Ti5PbSi2 (I4/mcm)

Ti5PbSi2 was built from Ti5GeSi2 (I4/mcm) by replacing Ge by Pb.

VASP relaxed the cell in r2SCAN, with PBE PAW potentials (Si, Ti_sv, Pb_d), a 500 eV cutoff, Gaussian smearing of 0.1 eV. A copy was also relaxed with PBEsol (Quantum ESPRESSO) and the machine-learned potential SevenNet-0.

Computing times, on virtual CPUs of a shared Intel Xeon server
Method | k-points | One run
r2SCAN (VASP) | 6×6×6 | not given
r2SCAN (GPAW) | 6×6×6 | 15 min on 8 CPUs
PBEsol (Quantum ESPRESSO) | 6×6×6 | not given
rMS-RPBEl (VASP) | 6×6×6 | not given
SevenNet-0 | n/a | under 1 s on 1 CPU
One run is the wall time to compute the 16-atom cell from scratch, at fixed geometry with those k-points, plus any analysis of its bands, orbitals and charges, which differs between methods.

The density of states is a broadened average over interpolated bands, and can be 20% or more from the value at the Fermi level itself.

data_Ti5PbSi2
_symmetry_space_group_name_H-M 'I4/mcm'
_symmetry_Int_Tables_number 140
_cell_length_a 6.691
_cell_length_b 6.691
_cell_length_c 12.059
_cell_angle_alpha 90
_cell_angle_beta 90
_cell_angle_gamma 90
loop_
_atom_site_label
_atom_site_fract_x
_atom_site_fract_y
_atom_site_fract_z
Si1 0.1324 0.3676 0
Ti1 0 0 0
Ti2 0.3387 0.1613 0.1406
Pb1 0 0 0.25

At 0 K, SevenNet-0 finds no imaginary vibration at the zone centre.

Method | Formation energy (eV/atom) | Volume per atom (Å³) | Bulk modulus (GPa) | Density of states within 0.4 eV of E_F (states/eV per atom)
r2SCAN | −0.549 | 16.87 | n/a | 1.10
PBEsol | −0.565 | 16.47 | n/a | 1.13
SevenNet-0 | −0.557 | 17.15 | 97 | n/a

It has no band gap in r2SCAN, and the states at the Fermi level are mainly Ti d.